Relaxed structures: Ba2BiNbO6

In Ba2BiNbO6, one Nb atom in 4 was replaced by Ti or Zr. All runs used one cell of 40 atoms, in which the atoms and the lattice relaxed.

Ti substituting for Nb in Ba2BiNbO6 (I4/m), 1 in 4, relaxed in r2SCAN:
{"group": "I4/m", "cell": {"a": 8.487, "c": 17.199}, "sites": [["Ba", "16i", 0.2453, 0.2458, 0.1226], ["Bi", "4c", 0, 0.5, 0], ["Bi", "4e", 0, 0, 0.2493], ["Nb", "2b", 0, 0, 0.5], ["Nb", "4d", 0, 0.5, 0.25], ["O", "4e", 0, 0, 0.1151], ["O", "4e", 0, 0, 0.3853], ["O", "8g", 0, 0.5, 0.1333], ["O", "8h", 0.0284, 0.2329, 0], ["O", "8h", 0.0347, 0.2328, 0.5], ["O", "16i", 0.0493, 0.729, 0.2496], ["Ti", "2a", 0, 0, 0]]}

Ti substituting for Nb in Ba2BiNbO6 (I4/m), 1 in 4, relaxed in PBEsol:
{"group": "I4/m", "cell": {"a": 8.425, "c": 17.154}, "sites": [["Ba", "16i", 0.245, 0.2455, 0.1228], ["Bi", "4c", 0, 0.5, 0], ["Bi", "4e", 0, 0, 0.2496], ["Nb", "2b", 0, 0, 0.5], ["Nb", "4d", 0, 0.5, 0.25], ["O", "4e", 0, 0, 0.1149], ["O", "4e", 0, 0, 0.3853], ["O", "8g", 0, 0.5, 0.1333], ["O", "8h", 0.0361, 0.2326, 0], ["O", "8h", 0.0437, 0.2325, 0.5], ["O", "16i", 0.0555, 0.7286, 0.2497], ["Ti", "2a", 0, 0, 0]]}

Zr substituting for Nb in Ba2BiNbO6 (I4/m), 1 in 4, relaxed in r2SCAN:
{"group": "I4/m", "cell": {"a": 8.527, "c": 17.365}, "sites": [["Ba", "16i", 0.2484, 0.7507, 0.375], ["Bi", "4c", 0, 0.5, 0], ["Bi", "4e", 0, 0, 0.248], ["Nb", "2b", 0, 0, 0.5], ["Nb", "4d", 0, 0.5, 0.25], ["O", "4e", 0, 0, 0.1204], ["O", "4e", 0, 0, 0.3868], ["O", "8g", 0, 0.5, 0.1338], ["O", "8h", 0.0434, 0.232, 0.5], ["O", "8h", 0.048, 0.2405, 0], ["O", "16i", 0.047, 0.7285, 0.2493], ["Zr", "2a", 0, 0, 0]]}

Zr substituting for Nb in Ba2BiNbO6 (I4/m), 1 in 4, relaxed in PBEsol:
{"group": "I4/m", "cell": {"a": 8.465, "c": 17.302}, "sites": [["Ba", "16i", 0.2488, 0.7504, 0.375], ["Bi", "4c", 0, 0.5, 0], ["Bi", "4e", 0, 0, 0.2487], ["Nb", "2b", 0, 0, 0.5], ["Nb", "4d", 0, 0.5, 0.25], ["O", "4e", 0, 0, 0.1202], ["O", "4e", 0, 0, 0.3864], ["O", "8g", 0, 0.5, 0.1338], ["O", "8h", 0.0493, 0.2316, 0.5], ["O", "8h", 0.0542, 0.24, 0], ["O", "16i", 0.053, 0.7284, 0.2496], ["Zr", "2a", 0, 0, 0]]}
